Crystal record: CoAu5 (C2/m)

CoAu5 was built from NiAu5 (C2/m) by replacing Ni by Co.

We optimised the atoms and lattice with plane-wave r2SCAN in VASP, keeping the symmetry. For comparison we relaxed it with PBEsol (VASP) and the machine-learned potential PET-OMat-S.

Computing times, on virtual CPUs of a shared Intel Xeon server
Method | k-points | One run
r2SCAN (VASP) | 14×14×6 | 43 min on 16 CPUs
PBEsol (VASP) | 14×14×6 | 4.1 min on 12 CPUs
PET-OMat-S | n/a | under 1 s on 1 CPU
One run is the wall time to compute the 6-atom cell from scratch, at fixed geometry with those k-points, plus any analysis of its bands, orbitals and charges, which differs between methods.

r2SCAN tends to overstate a metal's moments. The density of states is a broadened average over interpolated bands, and can be 20% or more from the value at the Fermi level itself. Bulk CoAu5 was computed with parallel spins. At its relaxed geometry under PBEsol, one antiparallel start ends about 100 meV per magnetic atom higher, and no other order was tried. That test may not hold for r2SCAN, which finds much larger moments. A review of the runs doubts the volume per atom from r2SCAN (VASP), as the cell may not be fully relaxed.

Formation energy (eV/atom): r2SCAN gives 0.094, PBEsol gives 0.127, PET-OMat-S gives 0.111
Spin moment per atom (μB): r2SCAN gives 0.35, PBEsol gives 0.29
Volume per atom (Å³): r2SCAN gives 16.68, PBEsol gives 16.02, PET-OMat-S gives 16.95
Bulk modulus (GPa): PET-OMat-S gives 134
Density of states at E_F (states/eV per atom): r2SCAN gives 0.41, PBEsol gives 0.83

It has no band gap in r2SCAN, and the states at the Fermi level are mainly Co d and Au d. The force field EAM disagrees on the bulk modulus, giving 174 GPa.

At 0 K, PET-OMat-S finds a vibration that is very soft or unstable. In r2SCAN it is unstable against its elements.

The crystal is monoclinic (C2/m). Its primitive cell in extended XYZ format, in Å:
6
Lattice="4.713 -1.4557 -0.3265 4.713 1.4557 -0.3265 -2.7581 0 7.4861" pbc="T T T"
Co 0 0 0
Au -1.379 0 3.743
Au 1.273 0 4.885
Au 5.395 0 1.948
Au 2.782 0 0.954
Au 3.886 0 5.879